Computed properties of W2Re2SSe7 (P3m1)

This crystal was modelled from W2Mo2SSe7 (P3m1; itself made from MoSe2 by substitution) by replacing Mo by Sn, then replacing Sn by Re.

How was it computed?
We optimised the atoms and lattice with plane-wave rev-vdW-DF2 in VASP, keeping the symmetry.

Computing times, on virtual CPUs of a shared server
Method | k-points | One run
rev-vdW-DF2 (VASP) | 10×10×1 | 8.8 min on 12 CPUs
One run is the wall time to compute the 12-atom cell from scratch, at fixed geometry with those k-points, plus any analysis of its bands, orbitals and charges, which differs between methods.

A machine-learned potential finds that this structure, once disturbed, distorts and gains at least 45 meV per atom. The density of states is a broadened average over interpolated bands, and can be 20% or more from the value at the Fermi level itself. The orbitals' densities at the program's own Fermi level add up to more than the rev-vdW-DF2 density of states. Two such values in three are over 10% too low, and some by half. The formation energy's elemental references include the S8 molecule.

Where are the atoms?
The crystal is trigonal (P3m1). Its primitive cell in POSCAR format:
W2Re2SSe7
1.0
1.6432 2.8461 0
-3.2864 0 0
0 0 25.6931
S Se Re W
1 7 2 2
Direct
0 0 0.9342
0.3333 0.6667 0.5644
0 0 0.8105
0.3333 0.6667 0.6953
0.3333 0.6667 0.0545
0 0 0.3099
0.3333 0.6667 0.1863
0 0 0.4418
0 0 0.6286
0.3333 0.6667 0.8782
0 0 0.1204
0.3333 0.6667 0.3758

What does the calculation predict?
Method | Formation energy (eV/atom) | Volume per atom (Å³) | Density of states within 0.4 eV of E_F (states/eV per atom)
rev-vdW-DF2 | −0.355 | 20.03 | 0.44

It has no band gap in rev-vdW-DF2, and the states at the Fermi level are mainly Re d.